Ca2CdTe3 (Immm)

This crystal was built from Ca2MgS3 (Immm) by replacing S by Te, then replacing Mg by Cd.

Method
We optimised the atoms and lattice with plane-wave PBEsol in VASP, keeping the symmetry. We then ran the hybrid HSE06 (VASP) on the result. For comparison we relaxed it with the machine-learned potential PET-OMAD-S and r2SCAN (VASP).

Computing times, on virtual CPUs of a shared Intel Xeon server
Method | k-points | One run
PBEsol (VASP) | 6×6×6 | 81 s on 1 CPU
r2SCAN (VASP) | 6×6×6 | 5.4 min on 2 CPUs
mTASK (VASP) | 6×6×6 | 40 min on 1 CPU
RS-DDH (VASP) | 3×3×3 | 1.7 min on 4 CPUs
HSE06 (VASP) | 4×4×4 | 3.4 min on 16 CPUs
PET-OMAD-S | n/a | under 1 s on 1 CPU
One run is the wall time to compute the 6-atom cell from scratch, at fixed geometry with those k-points, plus any analysis of its bands, orbitals and charges, which differs between methods. One run of RS-DDH (VASP) leaves out the run for its permittivity. Semilocal runs correct the energies, forces and stresses of HSE06 (VASP) for a coarse k-mesh, and a single run's time leaves them out.

Spin-orbit coupling is left out of the properties listed below, though the crystal holds Te. The HSE06 k-mesh is coarse, which can put its gap about 0.05 eV off.

Properties
Property | Method and value
Band gap (eV) | PBEsol gives 0.98, HSE06 gives 1.74, r2SCAN gives 1.34
Formation energy (eV/atom) | PBEsol gives −1.144, PET-OMAD-S gives −1.152, r2SCAN gives −1.378
Volume per atom (Å³) | PBEsol gives 30.06, PET-OMAD-S gives 29.87, r2SCAN gives 31.28
Bulk modulus (GPa) | PBEsol gives 44, PET-OMAD-S gives 39, r2SCAN gives 43
Harmonic-mean electron mass (m_e) | PBEsol gives 0.725, HSE06 gives 0.627, r2SCAN gives 0.735
Harmonic-mean hole mass (m_e) | PBEsol gives 0.31, HSE06 gives 0.34, r2SCAN gives 0.39
Shear modulus (GPa) | PBEsol gives 22, PET-OMAD-S gives 22, r2SCAN gives 23

In PBEsol the gap is indirect; the valence edge is mainly Te p; the conduction edge is mainly Cd s and Te p.

Stability
At 0 K, PBEsol finds a vibration that is very soft or unstable.

Structure
The crystal is orthorhombic (Immm). Its primitive cell in fractional coordinates:
a, b, c = 4.398, 6.243, 7.598 Å; α, β, γ = 114.26°, 106.82°, 90°
Cd 0 0 0
Te 0 0.5 0
Te 0.3418 0.8418 0.6837
Te 0.6582 0.1582 0.3163
Ca 0.6673 0.6673 0.3347
Ca 0.3327 0.3327 0.6653

Ca has 6 Te at 3.11 to 3.18 Å; Cd has 6 Te at 3.03 to 3.12 Å.